Relaxed structures: PbSnPBi

Hydrostatic pressure was applied to PbSnPBi. The atoms and the lattice relaxed at each pressure.

PbSnPBi (R3m), at 1 GPa, relaxed in PBE (VASP):
{"group": "R3m", "cell": {"a": 4.849, "c": 19.825}, "sites": [["Bi", "3a", 0, 0, 0.8791], ["P", "3a", 0, 0, 0.3524], ["Pb", "3a", 0, 0, 0.4871], ["Sn", "3a", 0, 0, 0.0314]]}

PbSnPBi (R3m), at 2 GPa, relaxed in PBE (VASP):
{"group": "R3m", "cell": {"a": 4.809, "c": 19.307}, "sites": [["Bi", "3a", 0, 0, 0.1197], ["P", "3a", 0, 0, 0.6523], ["Pb", "3a", 0, 0, 0.514], ["Sn", "3a", 0, 0, 0.964]]}

PbSnPBi (R3m), at 3 GPa, relaxed in PBE (VASP):
{"group": "R3m", "cell": {"a": 4.773, "c": 18.983}, "sites": [["Bi", "3a", 0, 0, 0.8812], ["P", "3a", 0, 0, 0.3445], ["Pb", "3a", 0, 0, 0.4854], ["Sn", "3a", 0, 0, 0.039]]}

PbSnPBi (R3m), at 4 GPa, relaxed in PBE (VASP):
{"group": "R3m", "cell": {"a": 4.734, "c": 18.782}, "sites": [["Bi", "3a", 0, 0, 0.1179], ["P", "3a", 0, 0, 0.6581], ["Pb", "3a", 0, 0, 0.5152], ["Sn", "3a", 0, 0, 0.9588]]}
